Computed properties of HfZrAg (P4/nmm)

HfZrAg was derived from HfNbAg (P4/nmm) by replacing Nb by Zr.

How was it computed?
Our DFT code relaxed the cell in r2SCAN, with our DFT code's soft PAW datasets, plane waves to 500 eV, Gaussian smearing of 0.1 eV. A copy was also relaxed with the hybrid HSE06 (our DFT code), PBEsol (our DFT code) and the machine-learned potential MACE-MPA-0.

Computing times, on virtual CPUs of a shared AMD EPYC server
Method | k-points | One run
r2SCAN (our DFT code) | 12×12×4 | 75 s on 1 CPU
PBEsol (our DFT code) | 12×12×4 | 50 s on 1 CPU
r2SCAN (our DFT code, second run) | 12×12×4 | 59 s on 1 CPU
mBEEF (VASP) | 12×12×4 | not given
HSE03 (our DFT code) | 10×10×3 | 63 s on 6 CPUs
HSE06 (our DFT code) | 10×10×3 | 59 s on 6 CPUs
MACE-MPA-0 | n/a | under 1 s on 1 CPU
One run is the wall time to compute the 6-atom cell from scratch, at fixed geometry with those k-points, plus any analysis of its bands, orbitals and charges, which differs between methods.

HSE06 tends to make a metal's bands too wide and its moments too large, so a GGA is often nearer to measurement. The density of states is a broadened average over interpolated bands, and can be 20% or more from the value at the Fermi level itself.

What does the calculation predict?
Property | Method and value
Formation energy (eV/atom) | r2SCAN gives −0.029, HSE06 gives −0.016, PBEsol gives −0.061, MACE-MPA-0 gives −0.042
Volume per atom (Å³) | r2SCAN gives 20.79, HSE06 gives 21.12, PBEsol gives 20.04, MACE-MPA-0 gives 20.94
Bulk modulus (GPa) | PBEsol gives 111, MACE-MPA-0 gives 102
Density of states at E_F (states/eV per atom) | r2SCAN gives 0.89, HSE06 gives 0.62, PBEsol gives 0.94
Shear modulus (GPa) | PBEsol gives 44, MACE-MPA-0 gives 31
Debye temperature from elasticity (K) | PBEsol gives 254, MACE-MPA-0 gives 215
Highest phonon at Γ (cm⁻¹) | r2SCAN gives 180, HSE06 gives 169, PBEsol gives 191, MACE-MPA-0 gives 149

It has no band gap in r2SCAN, and the states at the Fermi level are mainly Zr d and Hf d. It has none in HSE03 or HSE06 either.

What is known of its stability?
At 0 K, r2SCAN finds no imaginary vibration at the zone centre.

Where are the atoms?
The crystal is tetragonal (P4/nmm). Its primitive cell in POSCAR format:
HfZrAg
1.0
3.3674 0 0
0 3.3674 0
0 0 11.0026
Zr Ag Hf
2 2 2
Direct
0.5 0 0.6009
0 0.5 0.3991
0.5 0 0.9301
0 0.5 0.0699
0.5 0 0.2193
0 0.5 0.7807